Relaxed structures from a DFT study of B on N's site in Si2ON2 (Cmc21)

They can include metastable forms and reference structures, such as a clean host or a free molecule. Learned potentials proposed many of the starting structures, and made any amorphous part.

A periodic cell (1 B, 31 N, 16 O and 32 Si atoms, charge +2), relaxed in DD-RSH-CAM:
80
Lattice="8.8846 -5.5009 0 -8.8846 -5.5009 0 0 -5.5009 -9.712" pbc="T T T"
Si 2.945 -12.818 -9.657
Si 1.414 -9.986 -9.654
O 0.014 -15.412 -9.486
O -4.39 -12.817 -9.462
O 4.494 -12.569 -9.484
O -0.125 -9.937 -9.441
N -6.879 -11.621 -9.064
N -2.394 -14.474 -8.986
N -2.039 -11.702 -8.97
N 6.932 -11.701 -8.992
N -2.531 -8.937 -8.96
N 2.421 -14.278 -8.936
N 2.262 -11.318 -8.723
N 2.199 -8.645 -8.693
Si 1.495 -7.087 -7.778
Si 3.002 -9.89 -7.666
O -0.022 -7.002 -7.371
Si -1.65 -11.869 -7.317
O 4.493 -9.602 -7.317
Si 6.1 -9.173 -7.346
Si -6.016 -9.099 -7.316
Si -2.873 -9.091 -7.286
Si -1.556 -6.427 -7.348
O -0.047 -12.141 -7.21
Si 1.5 -11.871 -7.151
O -4.445 -9.296 -7.058
N -2.513 -13.16 -6.561
N -1.869 -4.907 -6.563
N 2.401 -13.13 -6.465
N -2.007 -10.38 -6.544
N -2.454 -7.613 -6.524
N 1.965 -10.362 -6.44
N 2.397 -6.682 -6.397
B 2.267 -5.236 -6.373
Si -1.597 -10.225 -4.879
Si -2.859 -7.46 -4.866
Si 5.983 -7.474 -4.887
Si -1.564 -4.718 -4.867
Si 1.569 -10.106 -4.792
Si -6.011 -7.401 -4.809
Si 2.808 -7.225 -4.767
O -0.02 -9.931 -4.687
O 4.41 -7.155 -4.701
O -4.431 -7.147 -4.679
Si 1.581 -4.633 -4.653
O -0.008 -4.377 -4.622
N -1.969 -11.734 -4.131
N 2.031 -11.593 -4.064
N -2.497 -8.973 -4.117
N 6.364 -8.981 -4.138
N 2.364 -8.76 -4.093
N -1.938 -6.218 -4.102
N -6.443 -8.832 -3.972
N 2.028 -6.053 -3.819
Si 7.337 -6.359 -2.469
Si -2.915 -3.57 -2.468
Si -2.852 -9.113 -2.449
Si 2.812 -8.944 -2.418
Si -7.291 -6.253 -2.421
Si -1.604 -6.323 -2.426
Si 2.91 -3.511 -2.366
O 4.381 -9.22 -2.257
O 0.036 -12.104 -2.232
O -4.428 -9.373 -2.159
Si 1.537 -6.216 -2.245
O -0.032 -6.475 -2.076
N -1.942 -10.362 -1.708
N 1.957 -10.232 -1.673
N -2.453 -7.617 -1.69
N 6.442 -7.604 -1.695
N -6.341 -7.495 -1.659
N -2.087 -4.848 -1.677
N 2.43 -7.473 -1.543
N 1.954 -4.682 -1.508
Si -5.916 -7.297 -0.067
Si 7.347 -4.725 -0.052
Si -2.809 -7.503 -0.03
Si -1.71 -4.708 -0.02
Si -7.309 -4.577 -0.013
Si -2.837 -1.939 -0.041

A periodic cell (1 B, 31 N, 16 O and 32 Si atoms, charge +1, net moment 1 μB), relaxed in DD-RSH-CAM:
80
Lattice="8.8846 -5.5009 0 -8.8846 -5.5009 0 0 -5.5009 -9.712" pbc="T T T"
Si -2.845 -12.911 -9.707
Si -7.317 -10.176 -9.696
Si 7.3 -10.175 -9.706
O 4.425 -12.665 -9.514
O -4.423 -12.639 -9.492
O 0.002 -9.874 -9.521
O -0.003 -15.447 -9.441
N 2.46 -14.376 -8.993
N -6.94 -11.712 -8.957
N 1.978 -11.642 -8.959
N 6.831 -11.646 -8.951
N -2.445 -14.403 -8.945
N -1.959 -11.654 -8.944
N -2.446 -8.9 -8.945
N 2.477 -8.911 -8.938
Si -5.907 -8.91 -7.372
Si 1.4 -6.584 -7.365
Si -1.557 -11.813 -7.283
Si 1.579 -11.781 -7.297
Si -2.83 -9.07 -7.287
Si 2.904 -9.098 -7.283
Si 6.045 -9.053 -7.289
Si -1.678 -6.342 -7.3
O -0.145 -6.845 -7.185
O 0.018 -12.091 -7.074
O -4.407 -9.369 -7.107
O 4.472 -9.338 -7.069
B -6.953 -10.348 -6.644
N -2.445 -13.07 -6.514
N 2.534 -12.992 -6.537
N -1.955 -10.319 -6.517
N 1.974 -10.308 -6.517
N 6.931 -10.327 -6.528
N -2.557 -7.566 -6.507
N 2.44 -7.616 -6.513
Si 1.566 -10.176 -4.852
Si 6.001 -7.419 -4.86
Si -1.576 -10.182 -4.849
Si -6.023 -7.409 -4.847
Si -2.892 -7.442 -4.835
Si 2.848 -7.445 -4.846
Si -1.637 -4.684 -4.849
O 4.418 -7.144 -4.691
Si 1.498 -4.673 -4.656
O -0.003 -9.912 -4.643
O -4.459 -7.18 -4.582
O -0.056 -4.375 -4.615
N -1.991 -11.673 -4.087
N 1.967 -11.669 -4.086
N -6.439 -8.907 -4.064
N -2.462 -8.927 -4.083
N 2.451 -8.925 -4.078
N 6.371 -8.924 -4.098
N -1.998 -6.177 -4.088
N 1.968 -6.184 -4.06
Si -2.849 -9.067 -2.419
Si 2.851 -9.074 -2.417
Si -7.319 -6.317 -2.421
Si -1.594 -6.306 -2.422
Si 1.56 -6.322 -2.395
Si 7.307 -6.319 -2.428
Si -2.89 -3.56 -2.427
Si 2.895 -3.557 -2.402
O -0.004 -12.103 -2.218
O -4.426 -9.341 -2.208
O 4.423 -9.33 -2.205
O -0.015 -6.557 -2.219
N -1.956 -10.319 -1.66
N -6.406 -7.566 -1.659
N -2.459 -7.571 -1.657
N 2.452 -7.57 -1.677
N 6.407 -7.569 -1.669
N -1.996 -4.813 -1.664
N 1.98 -4.813 -1.667
N 1.961 -10.326 -1.644
Si 2.855 -7.385 -0.038
Si -1.573 -4.66 -0.007
Si 1.57 -4.651 -0.006
Si -2.885 -1.921 -0.014
Si 2.904 -1.931 -0.009

A periodic cell (1 B, 31 N, 16 O and 32 Si atoms), relaxed in DD-RSH-CAM:
80
Lattice="8.8846 -5.5009 0 -8.8846 -5.5009 0 0 -5.5009 -9.712" pbc="T T T"
Si -2.849 -12.924 -9.699
Si 7.316 -10.178 -9.702
O 0.009 -15.438 -9.462
O -4.424 -12.665 -9.495
O 4.432 -12.651 -9.53
O 0 -9.893 -9.519
N 2.482 -14.396 -9.014
N -6.953 -11.741 -9.035
N 1.976 -11.657 -8.96
N 2.49 -8.927 -8.95
N -2.432 -14.41 -8.933
N -1.968 -11.658 -8.938
N 6.841 -11.646 -8.943
N -2.452 -8.902 -8.942
Si -5.96 -8.976 -7.363
Si 1.442 -6.478 -7.399
Si -1.559 -11.813 -7.278
Si 1.592 -11.785 -7.294
Si -2.85 -9.069 -7.283
Si 2.903 -9.072 -7.288
Si 6.056 -9.067 -7.274
Si -1.633 -6.353 -7.294
O -0.11 -6.855 -7.226
O 0.02 -12.074 -7.077
O -4.421 -9.36 -7.106
O 4.478 -9.34 -7.07
B -7.054 -10.314 -6.553
N -2.439 -13.075 -6.508
N 2.531 -13.002 -6.547
N -1.969 -10.322 -6.512
N 1.979 -10.297 -6.526
N 6.964 -10.332 -6.508
N -2.535 -7.57 -6.503
N 2.456 -7.582 -6.539
Si 1.576 -10.171 -4.862
Si -6.03 -7.43 -4.855
Si 2.829 -7.408 -4.864
Si 5.987 -7.419 -4.858
Si -1.576 -10.185 -4.848
Si -2.893 -7.445 -4.835
Si -1.626 -4.681 -4.814
O -0.001 -9.921 -4.653
O 4.411 -7.125 -4.695
Si 1.477 -4.645 -4.699
O -4.46 -7.19 -4.599
O -0.091 -4.37 -4.434
N -1.993 -11.677 -4.085
N 1.976 -11.664 -4.102
N -2.457 -8.93 -4.079
N 2.451 -8.907 -4.099
N 6.338 -8.926 -4.095
N -2.014 -6.183 -4.075
N -6.446 -8.894 -4.038
N 1.962 -6.169 -4.047
Si -2.85 -9.074 -2.415
Si 2.841 -9.059 -2.435
Si -7.303 -6.32 -2.436
Si -1.593 -6.311 -2.415
Si 1.561 -6.309 -2.402
Si 7.316 -6.324 -2.428
Si -2.899 -3.561 -2.421
Si 2.892 -3.558 -2.41
O 0.006 -12.106 -2.236
O -4.423 -9.352 -2.207
O 4.413 -9.315 -2.201
O -0.017 -6.557 -2.196
N -1.952 -10.326 -1.656
N 1.956 -10.318 -1.677
N -6.383 -7.563 -1.679
N 2.447 -7.565 -1.678
N 6.42 -7.573 -1.664
N -2.011 -4.819 -1.656
N 1.984 -4.812 -1.658
N -2.454 -7.58 -1.648
Si 2.859 -7.402 -0.038
Si -7.299 -4.694 -0.005
Si -1.576 -4.663 -0.002
Si 1.576 -4.662 -0.003
Si -2.88 -1.918 -0.009
Si 2.892 -1.941 -0.027

A periodic cell (1 B, 31 N, 16 O and 32 Si atoms, charge -1, net moment 1 μB), relaxed in DD-RSH-CAM:
80
Lattice="8.8846 -5.5009 0 -8.8846 -5.5009 0 0 -5.5009 -9.712" pbc="T T T"
Si -2.843 -12.942 -9.693
Si -7.277 -10.186 -9.7
Si -1.576 -10.176 -9.706
Si 7.33 -10.186 -9.705
O 4.458 -12.619 -9.557
O 0.018 -15.42 -9.532
O -4.419 -12.686 -9.501
O 0.003 -9.91 -9.52
N 2.526 -14.395 -9.028
N -6.94 -11.732 -9.026
N 1.989 -11.66 -8.957
N 2.498 -8.933 -8.954
N -2.422 -14.426 -8.923
N -1.964 -11.674 -8.934
N 6.876 -11.657 -8.938
N -2.456 -8.912 -8.942
Si 1.46 -6.418 -7.358
Si -1.549 -11.824 -7.274
Si 1.615 -11.788 -7.288
Si -2.87 -9.078 -7.28
Si 2.906 -9.063 -7.287
Si 6.075 -9.094 -7.261
Si -6.013 -9.02 -7.332
Si -1.588 -6.38 -7.285
O -0.087 -6.931 -7.232
O 0.032 -12.056 -7.078
O -4.432 -9.347 -7.107
O 4.489 -9.344 -7.074
N 2.572 -12.977 -6.55
B -7.224 -10.23 -6.604
N -2.42 -13.094 -6.503
N -1.976 -10.336 -6.511
N 1.988 -10.293 -6.526
N -2.53 -7.58 -6.499
N 2.471 -7.587 -6.541
N -1.901 -4.857 -6.49
Si -1.572 -10.192 -4.851
Si 1.59 -10.162 -4.864
Si -6.031 -7.432 -4.861
Si 2.833 -7.383 -4.877
Si 5.996 -7.432 -4.856
Si -2.895 -7.456 -4.834
Si -1.6 -4.698 -4.793
Si 1.461 -4.639 -4.768
O 0.004 -9.927 -4.661
O 4.425 -7.135 -4.691
O -4.457 -7.206 -4.58
O -0.097 -4.418 -4.312
N -1.98 -11.688 -4.087
N 1.99 -11.652 -4.099
N -2.454 -8.943 -4.075
N 2.457 -8.894 -4.1
N 6.344 -8.937 -4.094
N -2.021 -6.201 -4.067
N 1.971 -6.156 -4.051
N -6.467 -8.884 -4.047
Si -2.858 -9.086 -2.415
Si 2.846 -9.047 -2.436
Si -7.285 -6.306 -2.433
Si -1.586 -6.325 -2.414
Si 1.567 -6.301 -2.416
Si 7.325 -6.329 -2.429
Si -2.886 -3.571 -2.42
Si 2.873 -3.554 -2.427
O 0.018 -12.08 -2.239
O -4.434 -9.345 -2.223
O 4.424 -9.298 -2.208
O -0.012 -6.57 -2.192
N -1.975 -10.345 -1.653
N 1.98 -10.313 -1.672
N -6.384 -7.561 -1.676
N 2.459 -7.553 -1.68
N 6.451 -7.591 -1.66
N 1.981 -4.808 -1.657
N -2.445 -7.598 -1.642
N -2.014 -4.837 -1.647
Si 2.881 -7.402 -0.035
Si 1.586 -4.669 -0.001
Si -2.858 -1.92 -0.005
Si 2.885 -1.938 -0.018

A periodic cell (1 B, 31 N, 16 O and 32 Si atoms, charge -2), relaxed in DD-RSH-CAM:
80
Lattice="8.8846 -5.5009 0 -8.8846 -5.5009 0 0 -5.5009 -9.712" pbc="T T T"
Si -2.846 -12.955 -9.687
Si -7.266 -10.174 -9.665
Si -1.575 -10.184 -9.699
Si 7.343 -10.186 -9.708
Si -2.836 -7.418 -9.71
O 0.022 -15.384 -9.63
O 4.485 -12.588 -9.569
O -4.421 -12.702 -9.507
O 0.005 -9.93 -9.518
N 2.585 -14.401 -9.042
N -6.94 -11.733 -9.018
N 2.002 -11.666 -8.955
N 2.5 -8.942 -8.953
N -2.418 -14.437 -8.917
N -1.969 -11.682 -8.929
N 6.919 -11.663 -8.932
N -2.451 -8.917 -8.937
Si -1.542 -11.83 -7.269
Si 1.633 -11.8 -7.282
Si -6.068 -9.068 -7.303
Si -2.888 -9.08 -7.274
Si 2.904 -9.054 -7.282
Si 6.084 -9.112 -7.251
Si -1.543 -6.393 -7.271
Si 1.471 -6.349 -7.32
O -0.063 -6.984 -7.206
O 0.04 -12.039 -7.082
O -4.441 -9.336 -7.102
O 4.492 -9.343 -7.081
B -7.384 -10.153 -6.663
N -2.41 -13.104 -6.5
N 2.605 -12.965 -6.548
N -1.981 -10.342 -6.51
N 1.996 -10.295 -6.525
N -2.519 -7.585 -6.497
N 2.479 -7.586 -6.539
N -1.914 -4.878 -6.471
Si -1.569 -10.194 -4.853
Si 1.6 -10.16 -4.864
Si -6.028 -7.436 -4.864
Si 2.837 -7.373 -4.883
Si 6.006 -7.441 -4.854
Si -2.893 -7.458 -4.836
Si -1.575 -4.707 -4.782
Si 1.449 -4.637 -4.849
O 0.008 -9.933 -4.663
O 4.438 -7.148 -4.683
O -4.451 -7.212 -4.565
O -0.094 -4.459 -4.242
N -1.974 -11.691 -4.086
N 2.003 -11.645 -4.092
N -6.483 -8.883 -4.061
N -2.45 -8.947 -4.073
N 2.461 -8.89 -4.096
N 6.362 -8.94 -4.087
N -2.023 -6.21 -4.056
N 1.973 -6.152 -4.064
Si -2.87 -9.091 -2.416
Si 2.852 -9.042 -2.429
Si -7.272 -6.292 -2.425
Si -1.577 -6.334 -2.409
Si 1.572 -6.296 -2.432
Si 7.329 -6.327 -2.427
Si -2.872 -3.574 -2.417
Si 2.853 -3.553 -2.446
O 0.024 -12.055 -2.243
O -4.448 -9.335 -2.237
O 4.436 -9.287 -2.215
O -0.005 -6.583 -2.183
N 2.008 -10.313 -1.659
N -6.394 -7.566 -1.672
N 6.477 -7.599 -1.654
N 2.473 -7.542 -1.681
N 1.981 -4.809 -1.657
N -2.004 -10.356 -1.649
N -2.442 -7.608 -1.637
N -2.015 -4.848 -1.638
Si 2.907 -7.407 -0.031
Si 1.594 -4.679 0
Si 2.873 -1.94 -0.011

A periodic cell (32 N, 16 O and 32 Si atoms), relaxed in DD-RSH-CAM:
80
Lattice="8.8846 -5.5009 0 -8.8846 -5.5009 0 0 -5.5009 -9.712" pbc="T T T"
Si -2.863 -12.912 -9.704
Si 2.874 -12.904 -9.703
Si -7.299 -10.152 -9.703
Si -1.574 -10.163 -9.701
Si 1.583 -10.155 -9.702
Si 7.314 -10.158 -9.703
Si -2.853 -7.409 -9.703
Si 2.865 -7.404 -9.705
O 0.008 -15.396 -9.51
O -4.441 -12.656 -9.507
O 4.453 -12.66 -9.508
O 0.003 -9.92 -9.499
N -2.452 -14.401 -8.935
N 2.466 -14.394 -8.935
N -6.892 -11.642 -8.934
N -1.992 -11.65 -8.936
N 2.007 -11.638 -8.932
N 6.909 -11.648 -8.935
N -2.444 -8.897 -8.933
N 2.45 -8.89 -8.934
Si -1.576 -11.798 -7.278
Si 1.583 -11.792 -7.277
Si -6.013 -9.037 -7.274
Si -2.858 -9.044 -7.276
Si 2.869 -9.04 -7.275
Si 6.023 -9.046 -7.275
Si -1.571 -6.293 -7.275
Si 1.585 -6.286 -7.274
O 0.002 -12.06 -7.093
O -4.435 -9.294 -7.082
O 4.445 -9.313 -7.086
O 0.007 -6.543 -7.072
N -2.455 -13.057 -6.507
N 2.465 -13.047 -6.506
N -6.892 -10.298 -6.507
N -1.98 -10.307 -6.508
N 1.985 -10.302 -6.506
N 6.902 -10.306 -6.506
N -2.448 -7.555 -6.507
N 2.467 -7.545 -6.509
Si -1.574 -10.16 -4.847
Si 1.581 -10.155 -4.845
Si -6.011 -7.404 -4.848
Si -2.858 -7.407 -4.847
Si 2.872 -7.401 -4.849
Si 6.027 -7.409 -4.846
Si -1.571 -4.659 -4.847
Si 1.586 -4.653 -4.846
O 0.007 -4.401 -4.653
O 0.003 -9.903 -4.643
O 4.45 -7.154 -4.646
O -4.434 -7.146 -4.649
N -1.979 -11.65 -4.079
N 1.995 -11.645 -4.079
N -6.424 -8.891 -4.078
N -2.453 -8.899 -4.079
N 2.455 -8.892 -4.079
N 6.438 -8.899 -4.079
N -1.978 -6.149 -4.079
N 1.998 -6.142 -4.078
Si -2.861 -9.043 -2.419
Si 2.87 -9.037 -2.421
Si -7.301 -6.285 -2.419
Si -1.57 -6.293 -2.42
Si 1.584 -6.287 -2.42
Si 7.312 -6.292 -2.419
Si -2.858 -3.543 -2.419
Si 2.869 -3.54 -2.418
O 0.006 -12.04 -2.221
O -4.439 -9.297 -2.217
O 4.448 -9.295 -2.224
O 0.007 -6.551 -2.224
N -2.448 -7.554 -1.652
N -6.423 -7.549 -1.654
N 2.464 -7.547 -1.651
N -1.984 -10.304 -1.65
N 1.997 -10.298 -1.649
N 6.441 -7.556 -1.65
N -1.981 -4.804 -1.65
N 1.99 -4.798 -1.648

A periodic cell (1 B, 31 N, 16 O and 32 Si atoms, charge +4), relaxed in r2SCAN:
80
Lattice="8.8846 -5.5009 0 -8.8846 -5.5009 0 0 -5.5009 -9.712" pbc="T T T"
Si 2.829 -12.784 -9.598
Si -7.336 -10.02 -9.626
O -0.007 -15.696 -9.357
O -4.312 -12.754 -9.383
O 4.404 -12.671 -9.39
O -0.15 -9.815 -9.426
N -2.361 -14.502 -8.995
N 6.843 -11.768 -8.985
N -1.922 -11.745 -8.981
N -2.607 -9.02 -8.973
N 2.16 -14.173 -8.75
N 2.187 -8.606 -8.77
N -6.625 -11.505 -8.742
N 2.21 -11.253 -8.738
Si 2.989 -9.828 -7.687
Si 1.434 -7.273 -7.729
B -5.784 -11.335 -7.36
Si 6.11 -9.185 -7.356
Si -1.623 -6.428 -7.352
Si -1.607 -11.933 -7.315
O 4.499 -9.609 -7.327
Si -2.566 -9.106 -7.318
O -0.079 -7.106 -7.322
O -0.008 -12.205 -7.103
Si 1.512 -11.751 -7.122
O -5.181 -10.15 -7.097
Si -6.472 -9.002 -7.021
N 6.361 -7.674 -6.568
N 2.645 -6.953 -6.555
N -1.864 -4.925 -6.572
N -1.977 -10.428 -6.517
N 1.897 -10.195 -6.456
N -2.573 -7.64 -6.53
N 2.576 -12.895 -6.428
Si 6.022 -7.487 -4.875
Si -1.573 -4.721 -4.875
Si 1.54 -4.401 -4.866
Si -1.585 -10.24 -4.816
Si 1.564 -9.972 -4.773
Si -2.863 -7.471 -4.817
Si 2.897 -7.165 -4.811
Si -5.964 -7.215 -4.734
O -0.04 -9.782 -4.641
O 4.49 -7.007 -4.63
O -0.049 -4.227 -4.626
O -4.381 -6.987 -4.534
N 6.286 -9.031 -4.157
N -1.836 -6.266 -4.152
N -1.86 -11.789 -4.133
N -2.579 -9.022 -4.122
N 2.398 -8.657 -4.066
N 2.007 -5.908 -4.072
N 2.016 -11.449 -4.01
N -6.427 -8.706 -4.02
Si -1.556 -6.359 -2.464
Si -2.948 -3.618 -2.477
Si -2.877 -9.141 -2.434
Si 2.807 -8.881 -2.377
Si 7.339 -6.408 -2.445
Si -7.313 -6.163 -2.366
Si 1.574 -6.137 -2.408
Si 2.885 -3.432 -2.39
O 4.353 -9.303 -2.178
O 0.042 -12.143 -2.137
O -4.464 -9.351 -2.103
O 0.026 -6.506 -2.144
N -1.95 -10.395 -1.708
N -2.426 -7.637 -1.712
N 6.385 -7.637 -1.694
N -2.066 -4.885 -1.71
N 1.91 -10.15 -1.574
N -6.324 -7.393 -1.619
N 2.456 -7.375 -1.561
N 1.899 -4.615 -1.604
Si -1.692 -4.753 -0.065
Si -2.735 -7.528 -0.045
Si -5.838 -7.258 -0.038
Si 7.311 -4.805 -0.046
Si 1.392 -4.458 -0.021
Si -2.941 -1.982 -0.049
